Relaxed structures: Cs2K2ZnSb2

One point defect at a time was put into Cs2K2ZnSb2: Zn vacancy; Sb-on-Zn antisite; Sb vacancy. The perfect cell has 28 atoms. Its lattice was held, and the atoms relaxed.

Cs2K2ZnSb2 (R-3m), relaxed in r2SCAN:
{"group": "R-3m", "cell": {"a": 6.35, "c": 28.596}, "sites": [["Cs", "6c", 0, 0, 0.3738], ["K", "6c", 0, 0, 0.2084], ["Sb", "6c", 0, 0, 0.0867], ["Zn", "3a", 0, 0, 0]]}

Cs2K2ZnSb2 (R-3m), relaxed in r2SCAN+D4:
{"group": "R-3m", "cell": {"a": 6.319, "c": 28.495}, "sites": [["Cs", "6c", 0, 0, 0.3734], ["K", "6c", 0, 0, 0.2086], ["Sb", "6c", 0, 0, 0.0869], ["Zn", "3a", 0, 0, 0]]}

A neutral Zn vacancy in Cs2K2ZnSb2 (R-3m), 28-atom cell, relaxed in r2SCAN:
{"group": "R-3m", "cell": {"a": 12.7, "c": 28.596}, "sites": [["Cs", "6c", 0, 0, 0.378], ["Cs", "18h", 0.0002, 0.5001, 0.3642], ["K", "6c", 0, 0, 0.2108], ["K", "18h", 0.0054, 0.5027, 0.7893], ["Sb", "6c", 0, 0, 0.053], ["Sb", "18h", 0.0032, 0.5016, 0.913], ["Zn", "9e", 0, 0.5, 0]]}

A neutral Zn vacancy in Cs2K2ZnSb2 (R-3m), 28-atom cell, relaxed in PBEsol:
{"group": "R-3m", "cell": {"a": 12.486, "c": 28.355}, "sites": [["Cs", "6c", 0, 0, 0.3794], ["Cs", "18h", 0.0006, 0.5003, 0.3647], ["K", "6c", 0, 0, 0.2131], ["K", "18h", 0.0067, 0.5034, 0.7888], ["Sb", "6c", 0, 0, 0.0525], ["Sb", "18h", 0.0029, 0.5014, 0.9124], ["Zn", "9e", 0, 0.5, 0]]}

A neutral Zn vacancy in Cs2K2ZnSb2 (R-3m), 28-atom cell, relaxed in r2SCAN+D4:
{"group": "R-3m", "cell": {"a": 12.637, "c": 28.495}, "sites": [["Cs", "6c", 0, 0, 0.3772], ["Cs", "18h", 0.0007, 0.5003, 0.3641], ["K", "6c", 0, 0, 0.2093], ["K", "18h", 0.005, 0.5025, 0.7891], ["Sb", "6c", 0, 0, 0.0532], ["Sb", "18h", 0.0032, 0.5016, 0.9128], ["Zn", "9e", 0, 0.5, 0]]}

A neutral Sb-on-Zn antisite in Cs2K2ZnSb2 (R-3m), 28-atom cell, spin-polarized, relaxed in r2SCAN:
28
Lattice="0 7.3324 9.5321 -6.35 3.6662 -9.5321 -6.35 -3.6662 9.5321" pbc="T T T"
Sb -6.138 3.612 -7.107
K -6.562 3.765 -3.561
Cs -3.124 1.823 -2.75
Cs -6.408 7.445 -0.888
Cs -9.613 1.82 -0.757
Sb -1.03 0.292 -0.084
Zn -9.498 5.502 0.007
Zn -6.267 -0.005 0.084
Zn -3.155 5.474 0.113
Cs -6.212 3.58 0.969
Sb -9.439 5.373 2.478
Sb -6.503 -0.031 2.567
Sb -3.194 5.592 2.603
K -3.217 1.937 3.445
K -6.272 7.188 3.645
K -9.442 1.857 3.651
K -6.147 0.095 6.031
K -9.407 5.451 5.97
K -3.129 5.328 6.137
Sb -3.161 1.817 7.056
Sb -6.46 7.372 7.138
Sb -9.55 1.933 7.168
Cs -6.297 3.7 8.495
Cs -9.558 5.509 10.376
Cs -6.405 0.024 10.839
Cs -3.228 5.474 11.491
K -6.467 3.638 13.106
Sb -6.012 3.58 16.577

A neutral Sb-on-Zn antisite in Cs2K2ZnSb2 (R-3m), 28-atom cell, spin-polarized, relaxed in PBEsol:
28
Lattice="0 7.2088 9.4518 -6.243 3.6044 -9.4518 -6.243 -3.6044 9.4518" pbc="T T T"
Sb -6.018 3.53 -7.029
K -6.449 3.704 -3.52
Cs -3.095 1.813 -2.576
Cs -6.298 7.329 -0.92
Cs -9.448 1.786 -0.796
Sb -1.01 0.296 -0.062
Zn -9.342 5.41 0.012
Zn -6.146 -0.001 0.069
Zn -3.102 5.369 0.09
Cs -6.127 3.532 1.015
Sb -6.37 -0.03 2.547
Sb -9.282 5.281 2.48
Sb -3.136 5.479 2.575
K -3.158 1.883 3.409
K -9.278 1.806 3.603
K -6.157 7.083 3.596
K -9.258 5.37 5.925
K -6.05 0.083 5.982
K -3.084 5.252 6.071
Sb -3.111 1.795 6.986
Sb -6.357 7.243 7.05
Sb -9.4 1.918 7.072
Cs -6.202 3.633 8.383
Cs -9.379 5.407 10.321
Cs -6.282 0.018 10.789
Cs -3.172 5.362 11.344
K -6.364 3.587 12.991
Sb -5.923 3.533 16.424

A neutral Sb-on-Zn antisite in Cs2K2ZnSb2 (R-3m), 28-atom cell, spin-polarized, relaxed in r2SCAN+D4:
28
Lattice="0 7.2961 9.4983 -6.3186 3.648 -9.4983 -6.3186 -3.648 9.4983" pbc="T T T"
Sb -6.122 3.61 -7.091
K -6.525 3.75 -3.545
Cs -3.092 1.8 -2.876
Cs -6.376 7.407 -0.865
Cs -9.565 1.81 -0.738
Sb -1.057 0.292 -0.104
Zn -9.449 5.478 0.013
Zn -6.227 -0.007 0.092
Zn -3.139 5.447 0.124
Cs -6.173 3.557 0.942
Sb -9.393 5.346 2.482
Sb -6.484 -0.032 2.573
Sb -3.181 5.576 2.612
K -3.205 1.938 3.431
K -9.405 1.859 3.636
K -6.253 7.146 3.632
K -6.117 0.099 6.025
K -9.349 5.413 5.961
K -3.107 5.299 6.14
Sb -3.143 1.804 7.031
Sb -9.499 1.906 7.146
Sb -6.419 7.342 7.114
Cs -6.263 3.685 8.485
Cs -9.516 5.486 10.335
Cs -6.381 0.029 10.775
Cs -3.212 5.455 11.494
K -6.416 3.603 13.053
Sb -5.973 3.556 16.513

A neutral Sb vacancy in Cs2K2ZnSb2 (R-3m), 28-atom cell, spin-polarized, relaxed in r2SCAN:
{"group": "R3m", "cell": {"a": 12.7, "c": 28.596}, "sites": [["Cs", "3a", 0, 0, 0.3548], ["Cs", "3a", 0, 0, 0.626], ["Cs", "9b", 0.007, 0.5035, 0.6225], ["Cs", "9b", 0.1784, 0.3567, 0.7234], ["K", "3a", 0, 0, 0.2033], ["K", "3a", 0, 0, 0.7851], ["K", "9b", 0.1723, 0.3445, 0.5425], ["K", "9b", 0.1949, 0.3898, 0.1291], ["Sb", "3a", 0, 0, 0.9059], ["Sb", "9b", 0.003, 0.5015, 0.9122], ["Sb", "9b", 0.0042, 0.5021, 0.0853], ["Zn", "3a", 0, 0, 0.996], ["Zn", "9b", 0.1692, 0.3384, 0.332]]}

A neutral Sb vacancy in Cs2K2ZnSb2 (R-3m), 28-atom cell, spin-polarized, relaxed in PBEsol:
{"group": "R3m", "cell": {"a": 12.486, "c": 28.355}, "sites": [["Cs", "3a", 0, 0, 0.355], ["Cs", "3a", 0, 0, 0.6208], ["Cs", "9b", 0.0055, 0.5027, 0.6233], ["Cs", "9b", 0.1755, 0.3511, 0.722], ["K", "3a", 0, 0, 0.2024], ["K", "3a", 0, 0, 0.7882], ["K", "9b", 0.1727, 0.3455, 0.5433], ["K", "9b", 0.1969, 0.3939, 0.1283], ["Sb", "3a", 0, 0, 0.9114], ["Sb", "9b", 0.0026, 0.5013, 0.0853], ["Sb", "9b", 0.0064, 0.5032, 0.9107], ["Zn", "3a", 0, 0, 0.0029], ["Zn", "9b", 0.17, 0.3401, 0.3312]]}

A neutral Sb vacancy in Cs2K2ZnSb2 (R-3m), 28-atom cell, spin-polarized, relaxed in r2SCAN+D4:
{"group": "R3m", "cell": {"a": 12.637, "c": 28.495}, "sites": [["Cs", "3a", 0, 0, 0.3547], ["Cs", "3a", 0, 0, 0.6265], ["Cs", "9b", 0.007, 0.5035, 0.6229], ["Cs", "9b", 0.1786, 0.3572, 0.7233], ["K", "3a", 0, 0, 0.2031], ["K", "3a", 0, 0, 0.7851], ["K", "9b", 0.1719, 0.3437, 0.5427], ["K", "9b", 0.1942, 0.3885, 0.1288], ["Sb", "3a", 0, 0, 0.9058], ["Sb", "9b", 0.0029, 0.5015, 0.9119], ["Sb", "9b", 0.0039, 0.502, 0.0855], ["Zn", "3a", 0, 0, 0.9963], ["Zn", "9b", 0.1694, 0.3387, 0.332]]}
